Relaxed structures: TaAl

Films of TaAl with (11-20) faces were cut to different thicknesses. Each has the bulk's composition, and bare surfaces. The in-plane lattice was held at the bulk's, and all atoms relaxed.

The (11-20) surface of TaAl (P-6m2), 4.4 Å film, relaxed in PBE (GPAW):
6
Lattice="4.6301 0 0 0 5.0868 0 0 0 15.9357" pbc="T T F"
Al 2.315 2.549 6.539
Ta 0 0.919 6.685
Ta 0 3.33 7.968
Al 2.315 4.994 7.968
Ta 0 0.919 9.251
Al 2.315 2.549 9.397

The (11-20) surface of TaAl (P-6m2), 5.9 Å film, relaxed in PBE (GPAW):
8
Lattice="4.6301 0 0 0 5.0868 0 0 0 17.4036" pbc="T T F"
Al 2.315 2.525 6.633
Ta 0 0.925 6.74
Ta 0 3.393 7.942
Al 2.315 5.026 7.897
Ta 0 0.85 9.461
Al 2.315 2.482 9.507
Ta 0 3.469 10.663
Al 2.315 5.068 10.77

The (11-20) surface of TaAl (P-6m2), 7.3 Å film, relaxed in PBE (GPAW):
10
Lattice="4.6301 0 0 0 5.0868 0 0 0 18.8714" pbc="T T F"
Al 2.315 2.553 6.598
Ta 0 0.932 6.674
Ta 0 3.35 7.946
Al 2.315 5.048 7.947
Ta 0 0.832 9.436
Al 2.315 2.533 9.436
Ta 0 3.35 10.926
Al 2.315 5.048 10.924
Ta 0 0.932 12.198
Al 2.315 2.553 12.274

The (11-20) surface of TaAl (P-6m2), 8.8 Å film, relaxed in PBE (GPAW):
12
Lattice="4.6301 0 0 0 5.0868 0 0 0 20.3393" pbc="T T F"
Al 2.315 2.524 6.646
Ta 0 0.907 6.669
Ta 0 3.365 7.938
Al 2.315 5.04 7.918
Ta 0 0.866 9.413
Al 2.315 2.559 9.504
Al 2.315 0.015 10.835
Ta 0 3.409 10.926
Ta 0 0.821 12.401
Al 2.315 2.497 12.421
Ta 0 3.45 13.671
Al 2.315 5.068 13.693
